HfSi4C3Ge2 (I-4m2)

This crystal was modelled from SnSi4C3Ge2 (I-4m2; itself made from SiC by substitution) by replacing Sn by Hf.

The geometry is from PBEsol (VASP, 520 eV cutoff) under symmetry constraints. Values from the machine-learned potential MACE-MPA-0 follow a separate relaxation.

Computing times, on virtual CPUs of a shared server
Method | k-points | One run
PBEsol (VASP) | 9×9×9 | 5 min on 1 CPU
MACE-MPA-0 | n/a | under 1 s on 1 CPU
One run is the wall time to compute the 10-atom cell from scratch, at fixed geometry with those k-points, plus any analysis of its bands, orbitals and charges, which differs between methods.

The density of states is a broadened average over interpolated bands, and can be 20% or more from the value at the Fermi level itself. The formation energy's elemental references include diamond-cubic C.

Property | Method and value
Formation energy (eV/atom) | PBEsol gives 0.173, MACE-MPA-0 gives 0.114
Volume per atom (Å³) | PBEsol gives 14.91, MACE-MPA-0 gives 15.12
Bulk modulus (GPa) | MACE-MPA-0 gives 109
Density of states at E_F (states/eV per atom) | PBEsol gives 0.28

It has no band gap in PBEsol, and the states at the Fermi level are mainly Ge p, Hf d and Si p.

At 0 K, MACE-MPA-0 finds no imaginary vibration in a supercell of 40 atoms. In PBEsol it is unstable against its elements.

data_HfSi4C3Ge2
_symmetry_space_group_name_H-M 'I-4m2'
_symmetry_Int_Tables_number 119
_cell_length_a 3.386
_cell_length_b 3.386
_cell_length_c 26.014
_cell_angle_alpha 90
_cell_angle_beta 90
_cell_angle_gamma 90
loop_
_atom_site_label
_atom_site_fract_x
_atom_site_fract_y
_atom_site_fract_z
C1 0 0 0.3011
C2 0 0 0.5
Si1 0.5 0 0.1656
Si2 0 0.5 0.0383
Ge1 0 0 0.101
Hf1 0 0.5 0.25